Relaxed structures: SrCa4O5

In SrCa4O5, every Ca atom was replaced by Mg, Cd, Ba or Pb. Each began in the structure of SrCa4O5, and the atoms and the lattice relaxed within its symmetry.

SrCa4O5 (C2/m), relaxed in PBEsol (VASP):
{"group": "C2/m", "cell": {"a": 11.38, "b": 3.427, "c": 8.416, "beta": 119.48}, "sites": [["Ca", "4i", 0.101, 0.5, 0.4047], ["Ca", "4i", 0.198, 0, 0.7962], ["O", "2c", 0, 0, 0.5], ["O", "4i", 0.105, 0.5, 0.8928], ["O", "4i", 0.2039, 0, 0.3082], ["Sr", "2a", 0, 0, 0]]}

SrCd4O5 (C2/m), held on the lattice of SrCa4O5, relaxed in PBEsol (VASP):
{"group": "C2/m", "cell": {"a": 11.38, "b": 3.427, "c": 8.416, "beta": 119.48}, "sites": [["Cd", "4i", 0.1021, 0.5, 0.4077], ["Cd", "4i", 0.1949, 0, 0.794], ["O", "2c", 0, 0, 0.5], ["O", "4i", 0.1034, 0.5, 0.8888], ["O", "4i", 0.2061, 0, 0.3086], ["Sr", "2a", 0, 0, 0]]}
